Relaxed structures: ScZr4Se8

One point defect at a time was put into ScZr4Se8: Se vacancy (4-fold site); Zr-on-Se antisite (4-fold site). The perfect cell has 26 atoms. Its lattice was held, and the atoms relaxed.

ScZr4Se8 (R-3m), relaxed in r2SCAN+D3(BJ):
{"group": "R-3m", "cell": {"a": 7.485, "c": 18.968}, "sites": [["Sc", "3a", 0, 0, 0], ["Se", "6c", 0, 0, 0.25], ["Se", "18h", 0.0053, 0.5027, 0.2532], ["Zr", "3b", 0, 0, 0.5], ["Zr", "9d", 0, 0.5, 0.5]]}

A neutral Se vacancy (4-fold site) in ScZr4Se8 (R-3m), 26-atom cell, relaxed in r2SCAN:
25
Lattice="-7.5345 0 0 3.7672 -6.5251 0 3.7672 -2.175 12.786" pbc="T T T"
Sc -7.472 -0.036 0.008
Se -3.783 -4.329 1.509
Se -5.62 -1.105 1.537
Se -1.91 -1.085 1.509
Se -0.003 -4.348 1.599
Zr -1.89 -5.432 3.171
Zr 1.88 -5.435 3.168
Zr -3.758 -2.18 3.166
Zr -0.008 -2.173 3.171
Se 3.762 -6.522 4.74
Se -0.002 -6.544 4.813
Se -1.904 -3.251 4.819
Se 1.899 -3.252 4.813
Sc 0.003 -4.352 6.417
Se -1.896 -5.447 7.973
Se 1.868 -5.428 8.023
Se -3.75 -2.185 8.029
Se 0.002 -2.16 7.973
Zr -0.06 -6.585 9.643
Zr 3.728 -6.502 9.561
Zr -1.878 -3.266 9.616
Zr 1.906 -3.181 9.643
Se 1.941 -7.602 11.242
Se 0.013 -4.358 11.176
Se 3.787 -4.405 11.242

A neutral Se vacancy (4-fold site) in ScZr4Se8 (R-3m), 26-atom cell, relaxed in PBEsol:
25
Lattice="-7.3964 0 0 3.6982 -6.4055 0 3.6982 -2.1352 12.6143" pbc="T T T"
Sc -7.359 -0.022 0.013
Se -0.016 -4.261 1.541
Se -3.723 -4.22 1.459
Se -5.517 -1.085 1.487
Se -1.905 -1.071 1.459
Zr -1.866 -5.325 3.136
Zr 1.835 -5.33 3.125
Zr -3.701 -2.134 3.126
Zr -0.02 -2.127 3.136
Se 3.681 -6.396 4.727
Se -0.012 -6.44 4.784
Se -1.9 -3.174 4.796
Se 1.873 -3.175 4.784
Sc -0.002 -4.269 6.321
Se -1.868 -5.369 7.841
Se 0.018 -2.104 7.841
Se 1.875 -5.353 7.87
Se -3.673 -2.149 7.872
Zr -0.011 -6.446 9.49
Zr 3.669 -6.389 9.452
Zr -1.843 -3.206 9.487
Zr 1.879 -3.173 9.49
Se 1.927 -7.459 11.133
Se 0.029 -4.287 11.062
Se 3.725 -4.345 11.133

A neutral Se vacancy (4-fold site) in ScZr4Se8 (R-3m), 26-atom cell, relaxed in r2SCAN+D3(BJ):
25
Lattice="-7.4849 0 0 3.7425 -6.4821 0 3.7425 -2.1607 12.645" pbc="T T T"
Se -3.768 -4.286 1.471
Se -5.59 -1.094 1.502
Se -1.914 -1.075 1.471
Se -0.011 -4.315 1.557
Zr -1.887 -5.391 3.137
Zr 1.86 -5.395 3.133
Zr -3.741 -2.161 3.128
Zr -0.017 -2.153 3.137
Se 3.729 -6.474 4.716
Se -0.01 -6.508 4.777
Se -1.905 -3.221 4.786
Se 1.889 -3.22 4.777
Sc 0.007 -4.326 6.344
Se -1.882 -5.423 7.871
Se 1.873 -5.403 7.923
Se -3.717 -2.175 7.913
Se 0.013 -2.141 7.871
Zr -0.051 -6.55 9.541
Zr 3.72 -6.469 9.466
Zr -1.86 -3.248 9.511
Zr 1.905 -3.163 9.541
Se 1.948 -7.554 11.141
Se 3.774 -4.392 11.141
Se 0.022 -4.334 11.078
Sc -3.701 -2.184 12.634

A neutral Zr-on-Se antisite (4-fold site) in ScZr4Se8 (R-3m), 26-atom cell, relaxed in r2SCAN:
26
Lattice="-7.5345 0 0 3.7672 -6.5251 0 3.7672 -2.175 12.786" pbc="T T T"
Se -3.858 -4.321 1.371
Se -1.954 -1.024 1.371
Se -0.086 -4.301 1.539
Se -5.61 -1.111 1.566
Zr -2.013 -5.402 3.109
Zr 1.849 -5.417 3.094
Zr -3.696 -2.216 3.096
Zr -0.096 -2.081 3.109
Se -0.047 -6.542 4.71
Se 3.699 -6.485 4.711
Se 1.875 -3.213 4.71
Se -1.9 -3.253 4.798
Sc 0.071 -4.391 6.275
Se -1.757 -5.464 7.935
Se 0.086 -2.271 7.935
Se 1.839 -5.412 8.055
Se -3.697 -2.216 8.142
Zr 3.882 -6.591 9.397
Zr -1.781 -3.322 9.626
Zr -0.011 -6.608 9.755
Zr 1.95 -3.212 9.755
Se 2.127 -7.646 11.26
Se 3.918 -4.544 11.26
Se 0.046 -4.377 11.287
Zr 4.988 -7.23 11.989
Sc -3.591 -2.277 12.756

A neutral Zr-on-Se antisite (4-fold site) in ScZr4Se8 (R-3m), 26-atom cell, relaxed in PBEsol:
26
Lattice="-7.3964 0 0 3.6982 -6.4055 0 3.6982 -2.1352 12.6143" pbc="T T T"
Se -3.926 -4.203 1.227
Se -2.021 -0.904 1.227
Se -0.272 -4.113 1.502
Se -5.552 -1.065 1.54
Zr 1.687 -5.244 2.998
Zr -2.127 -5.245 3.059
Zr -3.726 -2.119 3.056
Zr -0.22 -1.941 3.059
Se -0.163 -6.388 4.65
Se 1.752 -3.07 4.65
Se 3.487 -6.283 4.694
Se -1.957 -3.14 4.778
Sc 0.043 -4.295 6.202
Se -1.652 -5.478 7.843
Se 0.22 -2.236 7.843
Se 1.946 -5.394 7.851
Se -3.512 -2.243 7.954
Zr 3.84 -6.488 9.344
Zr -1.634 -3.327 9.478
Zr 0.191 -6.546 9.582
Zr 2.067 -3.298 9.582
Se 0.182 -4.376 11.134
Se 2.222 -7.579 11.174
Se 3.976 -4.54 11.174
Zr 4.949 -7.127 12.155
Sc -3.496 -2.252 12.535

A neutral Zr-on-Se antisite (4-fold site) in ScZr4Se8 (R-3m), 26-atom cell, relaxed in r2SCAN+D3(BJ):
26
Lattice="-7.4849 0 0 3.7425 -6.4821 0 3.7425 -2.1607 12.645" pbc="T T T"
Se -3.895 -4.284 1.295
Se -1.98 -0.967 1.295
Se -0.153 -4.233 1.519
Se -5.588 -1.095 1.565
Zr 1.789 -5.355 3.055
Zr -2.067 -5.331 3.078
Zr -3.676 -2.199 3.052
Zr -0.159 -2.027 3.078
Se -0.092 -6.494 4.659
Se 3.619 -6.411 4.694
Se 1.835 -3.155 4.659
Se -1.92 -3.213 4.789
Sc 0.066 -4.36 6.202
Se -1.725 -5.471 7.84
Se 0.133 -2.253 7.84
Se 1.876 -5.405 7.934
Se -3.636 -2.222 8.005
Zr 3.876 -6.559 9.319
Zr -1.735 -3.32 9.502
Zr 0.049 -6.59 9.638
Zr 1.989 -3.23 9.638
Se 2.163 -7.62 11.158
Se 3.938 -4.545 11.158
Se 0.087 -4.372 11.164
Zr 5.001 -7.209 11.978
Sc -3.54 -2.278 12.595
